Relaxed structures: RhCuAl4

One point defect at a time was put into RhCuAl4: Cu vacancy; Al-on-Cu antisite; Rh vacancy. The perfect cell has 24 atoms. Its lattice was held, and the atoms relaxed.

A neutral Cu vacancy in RhCuAl4 (I422), 24-atom cell, relaxed in PBE (Quantum ESPRESSO):
{"group": "I422", "cell": {"a": 8.537, "c": 10.072}, "sites": [["Al", "16k", 0.082, 0.2464, 0.8756], ["Al", "16k", 0.0865, 0.25, 0.3756], ["Cu", "2b", 0, 0, 0.5], ["Cu", "4d", 0, 0.5, 0.25], ["Rh", "4c", 0, 0.5, 0], ["Rh", "4e", 0, 0, 0.2454]]}

A neutral Al-on-Cu antisite in RhCuAl4 (I422), 24-atom cell, relaxed in PBE (Quantum ESPRESSO):
{"group": "I422", "cell": {"a": 8.537, "c": 10.072}, "sites": [["Al", "2a", 0, 0, 0], ["Al", "16k", 0.0844, 0.2485, 0.3748], ["Al", "16k", 0.095, 0.259, 0.8696], ["Cu", "2b", 0, 0, 0.5], ["Cu", "4d", 0, 0.5, 0.25], ["Rh", "4c", 0, 0.5, 0], ["Rh", "4e", 0, 0, 0.242]]}

A neutral Rh vacancy in RhCuAl4 (I422), 24-atom cell, relaxed in PBE (Quantum ESPRESSO):
{"group": "I422", "cell": {"a": 8.537, "c": 10.072}, "sites": [["Al", "16k", 0.0822, 0.2481, 0.6237], ["Al", "16k", 0.0858, 0.2468, 0.1279], ["Cu", "4c", 0, 0.5, 0], ["Cu", "4e", 0, 0, 0.2637], ["Rh", "2a", 0, 0, 0], ["Rh", "4d", 0, 0.5, 0.25]]}
